Crystal record: Sr4ZnAu (P4/mmm)

Sr4ZnAu was built from Sr4IrAu (P4/mmm) by replacing Ir by Zn.

Method
r2SCAN: meta-GGA DFT (our DFT code), gave the structure
PBEsol: plane-wave DFT (our DFT code), relaxed for itself

Computing times, on virtual CPUs of a shared AMD EPYC server
Method | k-points | One run
r2SCAN (our DFT code) | 7×7×5 | 61 s on 1 CPU
PBEsol (our DFT code) | 7×7×5 | 32 s on 1 CPU
LAK (VASP) | 7×7×5 | not given
r2SCAN-L (VASP) | 7×7×5 | not given
HSE06 (our DFT code) | 6×6×4 | 56 s on 4 CPUs
HISS (our DFT code) | 6×6×4 | 57 s on 4 CPUs
One run is the wall time to compute the 6-atom cell from scratch, at fixed geometry with those k-points, plus any analysis of its bands, orbitals and charges, which differs between methods.

The plasma energy is the unscreened one, from the bands' slopes on the Fermi surface, which was sampled on a fine grid of its own, and not on the k-mesh. It is not the plasmon's energy, which is shifted by transitions between bands. Among metals that have been measured, Drude fits to optical data mostly come within 10% of such values for simple and noble metals. They are up to about 40% lower for transition metals and their compounds, and lower still for strongly correlated ones. The mean over directions is a root mean square. Spin-orbit coupling can matter with Au: in tests on metals with 5d elements, it lowered the plasma energy by 5% typically and 17% at most. The product ρλ of resistivity and mean free path follows from the Fermi surface alone, which was sampled on a fine grid of its own, and not on the k-mesh. It assumes one mean free path λ for all electrons, and gives neither ρ nor λ by itself. The smaller it is, the less resistivity a thin film's or wire's surfaces add. As a guide to real films it is rough: among metals that have been measured, fits to resistivity against thickness match it for some, and are larger for most, at times tenfold. The mean over directions is a harmonic one. Spin-orbit coupling can matter with Au: in tests on W and Pt, it raised ρλ by 10 to 25%.

Structure
The crystal is tetragonal, P4/mmm (No. 123), with a = 5.460 Å, c = 7.681 Å. Its sites are Sr 4i (0, 1/2, 0.251); Zn 1a (0, 0, 0); Au 1d (1/2, 1/2, 1/2).

Properties
Property | r2SCAN | PBEsol
Formation energy (eV/atom) | −0.255 | −0.215
Volume per atom (Å³) | 38.17 | 36.67
Drude plasma energy (mean over directions), in eV | 2.97 | 3.02
Resistivity times mean free path, ρλ (mean over directions), in 10⁻¹⁶ Ω m² | 17.3 | 16.3

It has no band gap in r2SCAN. It has none in HSE06 or HISS either.

Stability
At 0 K, PBEsol finds an imaginary vibration in a supercell of 48 atoms, which may only come from too few k-points.